Relaxed structures: RhCu

The crystal structure of RhCu was changed from Pmma to CuPt type, P-6m2 or CsCl type. The composition was held, and the atoms and the lattice relaxed within each structure's symmetry.

RhCu (R-3m), relaxed in PBE (VASP):
{"group": "R-3m", "cell": {"a": 2.671, "c": 12.848}, "sites": [["Cu", "3a", 0, 0, 0], ["Rh", "3b", 0, 0, 0.5]]}
